Relaxed structures: Cs2AgTaS4

In Cs2AgTaS4, every Cs atom was replaced by K or Rb. Each began in the structure of Cs2AgTaS4, and the atoms and the lattice relaxed within its symmetry.

Cs2AgTaS4 (Fddd), relaxed in r2SCAN (VASP):
{"group": "Fddd", "origin": 2, "cell": {"a": 5.992, "b": 14.295, "c": 24.883}, "sites": [["Ag", "8a", 0.125, 0.125, 0.125], ["Cs", "16g", 0.125, 0.125, 0.4461], ["S", "32h", 0.0898, 0.2805, 0.9284], ["Ta", "8b", 0.125, 0.125, 0.625]]}

Cs2AgTaS4 (Fddd), relaxed in PBE (Quantum ESPRESSO):
{"group": "Fddd", "origin": 2, "cell": {"a": 6.015, "b": 14.526, "c": 25.231}, "sites": [["Ag", "8a", 0.125, 0.125, 0.125], ["Cs", "16g", 0.125, 0.125, 0.4471], ["S", "32h", 0.0889, 0.2812, 0.9281], ["Ta", "8b", 0.125, 0.125, 0.625]]}

Cs2AgTaS4 (Fddd), relaxed in PBEsol (SIESTA):
{"group": "Fddd", "origin": 2, "cell": {"a": 5.93, "b": 13.934, "c": 24.194}, "sites": [["Ag", "8a", 0.125, 0.125, 0.125], ["Cs", "16g", 0.125, 0.125, 0.4453], ["S", "32h", 0.0908, 0.2781, 0.93], ["Ta", "8b", 0.125, 0.125, 0.625]]}

K2AgTaS4 (Fddd), relaxed in r2SCAN (VASP):
{"group": "Fddd", "origin": 2, "cell": {"a": 5.943, "b": 13.299, "c": 22.725}, "sites": [["Ag", "8a", 0.125, 0.125, 0.125], ["K", "16g", 0.125, 0.125, 0.444], ["S", "32h", 0.0884, 0.2721, 0.9333], ["Ta", "8b", 0.125, 0.125, 0.625]]}

K2AgTaS4 (Fddd), relaxed in PBEsol (SIESTA):
{"group": "Fddd", "origin": 2, "cell": {"a": 5.894, "b": 13.034, "c": 22.32}, "sites": [["Ag", "8a", 0.125, 0.125, 0.125], ["K", "16g", 0.125, 0.125, 0.4434], ["S", "32h", 0.0896, 0.2702, 0.9345], ["Ta", "8b", 0.125, 0.125, 0.625]]}

Rb2AgTaS4 (Fddd), relaxed in r2SCAN (VASP):
{"group": "Fddd", "origin": 2, "cell": {"a": 5.96, "b": 13.702, "c": 23.691}, "sites": [["Ag", "8a", 0.125, 0.125, 0.125], ["Rb", "16g", 0.125, 0.125, 0.4449], ["S", "32h", 0.0893, 0.2757, 0.9311], ["Ta", "8b", 0.125, 0.125, 0.625]]}

Rb2AgTaS4 (Fddd), relaxed in PBE (Quantum ESPRESSO):
{"group": "Fddd", "origin": 2, "cell": {"a": 5.989, "b": 13.949, "c": 24.103}, "sites": [["Ag", "8a", 0.125, 0.125, 0.125], ["Rb", "16g", 0.125, 0.125, 0.446], ["S", "32h", 0.0887, 0.2768, 0.9305], ["Ta", "8b", 0.125, 0.125, 0.625]]}

Rb2AgTaS4 (Fddd), relaxed in PBEsol (SIESTA):
{"group": "Fddd", "origin": 2, "cell": {"a": 5.908, "b": 13.433, "c": 23.194}, "sites": [["Ag", "8a", 0.125, 0.125, 0.125], ["Rb", "16g", 0.125, 0.125, 0.4444], ["S", "32h", 0.0904, 0.274, 0.9324], ["Ta", "8b", 0.125, 0.125, 0.625]]}

Rb2AgTaS4 (Fddd), held on the lattice of Cs2AgTaS4, relaxed in r2SCAN (VASP):
{"group": "Fddd", "origin": 2, "cell": {"a": 5.992, "b": 14.294, "c": 24.884}, "sites": [["Ag", "8a", 0.125, 0.125, 0.125], ["Rb", "16g", 0.125, 0.125, 0.4471], ["S", "32h", 0.0878, 0.2795, 0.9286], ["Ta", "8b", 0.125, 0.125, 0.625]]}

Rb2AgTaS4 (Fddd), held on the lattice of Cs2AgTaS4, relaxed in PBE (Quantum ESPRESSO):
{"group": "Fddd", "origin": 2, "cell": {"a": 6.015, "b": 14.526, "c": 25.23}, "sites": [["Ag", "8a", 0.125, 0.125, 0.125], ["Rb", "16g", 0.125, 0.125, 0.4484], ["S", "32h", 0.0874, 0.2805, 0.9282], ["Ta", "8b", 0.125, 0.125, 0.625]]}

Rb2AgTaS4 (Fddd), held on the lattice of Cs2AgTaS4, relaxed in PBEsol (SIESTA):
{"group": "Fddd", "origin": 2, "cell": {"a": 5.93, "b": 13.936, "c": 24.188}, "sites": [["Ag", "8a", 0.125, 0.125, 0.125], ["Rb", "16g", 0.125, 0.125, 0.4461], ["S", "32h", 0.0892, 0.2772, 0.9301], ["Ta", "8b", 0.125, 0.125, 0.625]]}
